Relaxed structures: SrThF6

In SrThF6, every Th atom was replaced by Zr, Sn or Pb. Each began in the structure of SrThF6, and the atoms and the lattice relaxed within its symmetry.

SrThF6 (Fm-3m), relaxed in r2SCAN+SOC:
{"group": "Fm-3m", "cell": {"a": 9.309}, "sites": [["F", "24e", 0, 0, 0.2596], ["Sr", "4a", 0, 0, 0], ["Th", "4b", 0, 0, 0.5]]}

SrZrF6 (Fm-3m), relaxed in r2SCAN+SOC:
{"group": "Fm-3m", "cell": {"a": 8.862}, "sites": [["F", "24e", 0, 0, 0.2726], ["Sr", "4a", 0, 0, 0], ["Zr", "4b", 0, 0, 0.5]]}

SrSnF6 (Fm-3m), relaxed in r2SCAN+SOC:
{"group": "Fm-3m", "cell": {"a": 8.755}, "sites": [["F", "24e", 0, 0, 0.2749], ["Sn", "4b", 0, 0, 0.5], ["Sr", "4a", 0, 0, 0]]}

SrPbF6 (Fm-3m), relaxed in r2SCAN:
{"group": "Fm-3m", "cell": {"a": 8.949}, "sites": [["F", "24e", 0, 0, 0.2688], ["Pb", "4b", 0, 0, 0.5], ["Sr", "4a", 0, 0, 0]]}

SrPbF6 (Fm-3m), relaxed in r2SCAN+SOC:
{"group": "Fm-3m", "cell": {"a": 8.945}, "sites": [["F", "24e", 0, 0, 0.2688], ["Pb", "4b", 0, 0, 0.5], ["Sr", "4a", 0, 0, 0]]}

SrPbF6 (Fm-3m), held on the lattice of SrThF6, relaxed in r2SCAN:
{"group": "Fm-3m", "cell": {"a": 9.311}, "sites": [["F", "24e", 0, 0, 0.2742], ["Pb", "4b", 0, 0, 0.5], ["Sr", "4a", 0, 0, 0]]}

SrPbF6 (Fm-3m), held on the lattice of SrThF6, relaxed in PBEsol:
{"group": "Fm-3m", "cell": {"a": 9.26}, "sites": [["F", "24e", 0, 0, 0.2723], ["Pb", "4b", 0, 0, 0.5], ["Sr", "4a", 0, 0, 0]]}

SrPbF6 (Fm-3m), held on the lattice of SrThF6, relaxed in r2SCAN+SOC:
{"group": "Fm-3m", "cell": {"a": 9.309}, "sites": [["F", "24e", 0, 0, 0.2743], ["Pb", "4b", 0, 0, 0.5], ["Sr", "4a", 0, 0, 0]]}
